Relaxed structures: GaAl2N3

Biaxial strain was applied to GaAl2N3 in the (001) plane. Positive strain is tensile. The atoms and the rest of the lattice relaxed, so that the only stress is the imposed one.

GaAl2N3 (I4/mmm), relaxed in r2SCAN (VASP):
{"group": "I4/mmm", "cell": {"a": 2.9, "c": 12.321}, "sites": [["Al", "4e", 0, 0, 0.1677], ["Ga", "2b", 0, 0, 0.5], ["N", "2a", 0, 0, 0], ["N", "4e", 0, 0, 0.3305]]}

GaAl2N3 (I4/mmm), -0.8% biaxial strain in the (001) plane, relaxed in r2SCAN (VASP):
{"group": "I4/mmm", "cell": {"a": 2.877, "c": 12.409}, "sites": [["Al", "4e", 0, 0, 0.1679], ["Ga", "2b", 0, 0, 0.5], ["N", "2a", 0, 0, 0], ["N", "4e", 0, 0, 0.3305]]}

GaAl2N3 (I4/mmm), -0.8% biaxial strain in the (001) plane, relaxed in PBEsol (VASP):
{"group": "I4/mmm", "cell": {"a": 2.881, "c": 12.425}, "sites": [["Al", "4e", 0, 0, 0.1677], ["Ga", "2b", 0, 0, 0.5], ["N", "2a", 0, 0, 0], ["N", "4e", 0, 0, 0.3306]]}

GaAl2N3 (I4/mmm), -1.6% biaxial strain in the (001) plane, relaxed in r2SCAN (VASP):
{"group": "I4/mmm", "cell": {"a": 2.854, "c": 12.499}, "sites": [["Al", "4e", 0, 0, 0.1681], ["Ga", "2b", 0, 0, 0.5], ["N", "2a", 0, 0, 0], ["N", "4e", 0, 0, 0.3304]]}

GaAl2N3 (I4/mmm), -1.6% biaxial strain in the (001) plane, relaxed in PBEsol (VASP):
{"group": "I4/mmm", "cell": {"a": 2.858, "c": 12.515}, "sites": [["Al", "4e", 0, 0, 0.1679], ["Ga", "2b", 0, 0, 0.5], ["N", "2a", 0, 0, 0], ["N", "4e", 0, 0, 0.3305]]}

GaAl2N3 (I4/mmm), -2.4% biaxial strain in the (001) plane, relaxed in r2SCAN (VASP):
{"group": "I4/mmm", "cell": {"a": 2.831, "c": 12.596}, "sites": [["Al", "4e", 0, 0, 0.1683], ["Ga", "2b", 0, 0, 0.5], ["N", "2a", 0, 0, 0], ["N", "4e", 0, 0, 0.3304]]}

GaAl2N3 (I4/mmm), -2.4% biaxial strain in the (001) plane, relaxed in PBEsol (VASP):
{"group": "I4/mmm", "cell": {"a": 2.835, "c": 12.609}, "sites": [["Al", "4e", 0, 0, 0.1681], ["Ga", "2b", 0, 0, 0.5], ["N", "2a", 0, 0, 0], ["N", "4e", 0, 0, 0.3305]]}

GaAl2N3 (I4/mmm), -2.4% biaxial strain in the (001) plane, other dimensions held, relaxed in r2SCAN (VASP):
{"group": "I4/mmm", "cell": {"a": 2.831, "c": 12.321}, "sites": [["Al", "4e", 0, 0, 0.1679], ["Ga", "2b", 0, 0, 0.5], ["N", "2a", 0, 0, 0], ["N", "4e", 0, 0, 0.3305]]}

GaAl2N3 (I4/mmm), -2.4% biaxial strain in the (001) plane, other dimensions held, relaxed in PBEsol (VASP):
{"group": "I4/mmm", "cell": {"a": 2.835, "c": 12.34}, "sites": [["Al", "4e", 0, 0, 0.1677], ["Ga", "2b", 0, 0, 0.5], ["N", "2a", 0, 0, 0], ["N", "4e", 0, 0, 0.3306]]}
